Relaxed structures: BaSrV2S6

In BaSrV2S6, every V atom was replaced by Ge, Zr or Hf. Each began in the structure of BaSrV2S6, and the atoms and the lattice relaxed within its symmetry.

BaSrHf2S6 (P-6m2), held on the lattice of BaSrV2S6, relaxed in PBE (VASP):
{"group": "P-6m2", "cell": {"a": 6.651, "c": 5.69}, "sites": [["Ba", "1c", "1/3", "2/3", 0], ["Hf", "2i", "2/3", "1/3", 0.2498], ["S", "3j", 0.3106, 0.1553, 0], ["S", "3k", 0.0212, 0.5106, 0.5], ["Sr", "1b", 0, 0, 0.5]]}
